Relaxed structures: Si2GeO6

A uniaxial stress strained Si2GeO6 along [100]. Positive strain is tensile. Indices refer to the conventional cell of the ordered crystal (C222). On the hexagonal axes of the simpler crystal in which Ge and Si aren't told apart, [100] is of the type <11-20>. The atoms and the rest of the lattice relaxed, so that the only stress is the imposed one.

Si2GeO6 (C222), -2% uniaxial strain along [100], relaxed in PBEsol (VASP):
{"group": "C222", "cell": {"a": 5.04, "b": 9.076, "c": 5.732}, "sites": [["Ge", "2b", 0, 0.5, 0], ["O", "4h", 0, 0.2154, 0.5], ["O", "8l", 0.208, 0.3948, 0.1726], ["Si", "4k", 0.25, 0.25, 0.3338]]}

Si2GeO6 (C222), -1% uniaxial strain along [100], relaxed in PBEsol (VASP):
{"group": "C222", "cell": {"a": 5.091, "b": 9.061, "c": 5.701}, "sites": [["Ge", "2b", 0, 0.5, 0], ["O", "4h", 0, 0.2164, 0.5], ["O", "8l", 0.2076, 0.3951, 0.1729], ["Si", "4k", 0.25, 0.25, 0.3348]]}

Si2GeO6 (C222), +1% uniaxial strain along [100], relaxed in PBEsol (VASP):
{"group": "C222", "cell": {"a": 5.194, "b": 9.034, "c": 5.639}, "sites": [["Ge", "2b", 0, 0.5, 0], ["O", "4h", 0, 0.2179, 0.5], ["O", "8l", 0.2065, 0.3956, 0.1737], ["Si", "4k", 0.25, 0.25, 0.3369]]}

Si2GeO6 (C222), +2% uniaxial strain along [100], relaxed in PBEsol (VASP):
{"group": "C222", "cell": {"a": 5.246, "b": 9.02, "c": 5.607}, "sites": [["Ge", "2c", 0, 0.5, 0.5], ["O", "4g", 0, 0.2184, 0], ["O", "8l", 0.2059, 0.3959, 0.6742], ["Si", "4k", 0.25, 0.25, 0.838]]}

Si2GeO6 (C222), +2% uniaxial strain along [100], other dimensions held, relaxed in PBEsol (VASP):
{"group": "C222", "cell": {"a": 5.246, "b": 9.047, "c": 5.67}, "sites": [["Ge", "2c", 0, 0.5, 0.5], ["O", "4g", 0, 0.2185, 0], ["O", "8l", 0.2035, 0.3951, 0.6745], ["Si", "4k", 0.25, 0.25, 0.8381]]}
